Relaxed structures: Fe3Ge

In Fe3Ge, the spins of the Fe atoms were started parallel, alternating in sign from one plane of Fe to the next, or absent. The atoms, the lattice and the sizes of the moments relaxed in each state.

Fe3Ge (Fm-3m), spins ferromagnetic, relaxed in PBEsol (GPAW):
{"group": "Fm-3m", "cell": {"a": 5.656}, "sites": [["Fe", "4a", 0, 0, 0], ["Fe", "8c", 0.25, 0.25, 0.25], ["Ge", "4b", 0, 0, 0.5]]}

Fe3Ge (Fm-3m), spins ferromagnetic, relaxed in AM05 (VASP):
{"group": "Fm-3m", "cell": {"a": 5.63}, "sites": [["Fe", "4a", 0, 0, 0], ["Fe", "8c", 0.25, 0.25, 0.25], ["Ge", "4b", 0, 0, 0.5]]}

Fe3Ge (Fm-3m), spins ferromagnetic, relaxed in r2SCAN (VASP) (doubtful):
{"group": "Fm-3m", "cell": {"a": 5.749}, "sites": [["Fe", "4a", 0, 0, 0], ["Fe", "8c", 0.25, 0.25, 0.25], ["Ge", "4b", 0, 0, 0.5]]}

Fe3Ge (Fm-3m), spins ferromagnetic, relaxed in mBEEF (VASP) (doubtful):
{"group": "Fm-3m", "cell": {"a": 5.703}, "sites": [["Fe", "4a", 0, 0, 0], ["Fe", "8c", 0.25, 0.25, 0.25], ["Ge", "4b", 0, 0, 0.5]]}

Fe3Ge (Fm-3m), no spin, relaxed in PBEsol (GPAW):
{"group": "Fm-3m", "cell": {"a": 5.587}, "sites": [["Fe", "4a", 0, 0, 0], ["Fe", "8c", 0.25, 0.25, 0.25], ["Ge", "4b", 0, 0, 0.5]]}

Fe3Ge (Fm-3m), no spin, relaxed in AM05 (VASP):
{"group": "Fm-3m", "cell": {"a": 5.56}, "sites": [["Fe", "4a", 0, 0, 0], ["Fe", "8c", 0.25, 0.25, 0.25], ["Ge", "4b", 0, 0, 0.5]]}

Fe3Ge (Fm-3m), no spin, relaxed in r2SCAN (VASP):
{"group": "Fm-3m", "cell": {"a": 5.579}, "sites": [["Fe", "4a", 0, 0, 0], ["Fe", "8c", 0.25, 0.25, 0.25], ["Ge", "4b", 0, 0, 0.5]]}

Fe3Ge (Fm-3m), no spin, relaxed in mBEEF (VASP):
{"group": "Fm-3m", "cell": {"a": 5.549}, "sites": [["Fe", "4a", 0, 0, 0], ["Fe", "8c", 0.25, 0.25, 0.25], ["Ge", "4b", 0, 0, 0.5]]}
